Relaxed structures: Co3O4

In Co3O4, one Co atom in 12 (4-fold site) was replaced by Mg or Zn. All runs used one cell of 28 atoms, in which the atoms and the lattice relaxed.

Mg substituting for Co (4-fold site) in Co3O4 (Fd-3m), 1 in 12, spin-polarized, relaxed in PBEsol (VASP):
{"group": "P-4m2", "cell": {"a": 5.654, "c": 8.003}, "sites": [["Co", "1a", 0, 0, 0], ["Co", "2g", 0, 0.5, 0.2483], ["Co", "4j", 0, 0.2492, 0.6266], ["Co", "4k", 0.2489, 0.5, 0.8766], ["Mg", "1c", 0.5, 0.5, 0.5], ["O", "4j", 0, 0.2258, 0.3881], ["O", "4j", 0, 0.2743, 0.8643], ["O", "4k", 0.2205, 0.5, 0.6417], ["O", "4k", 0.2757, 0.5, 0.1129]]}

Zn substituting for Co (4-fold site) in Co3O4 (Fd-3m), 1 in 12, spin-polarized, relaxed in PBEsol (VASP):
{"group": "P-4m2", "cell": {"a": 5.651, "c": 7.994}, "sites": [["Co", "1a", 0, 0, 0], ["Co", "2g", 0, 0.5, 0.2494], ["Co", "4j", 0, 0.2487, 0.6261], ["Co", "4k", 0.2494, 0.5, 0.8765], ["O", "4j", 0, 0.2255, 0.388], ["O", "4j", 0, 0.2744, 0.8639], ["O", "4k", 0.2207, 0.5, 0.6409], ["O", "4k", 0.2754, 0.5, 0.113], ["Zn", "1c", 0.5, 0.5, 0.5]]}
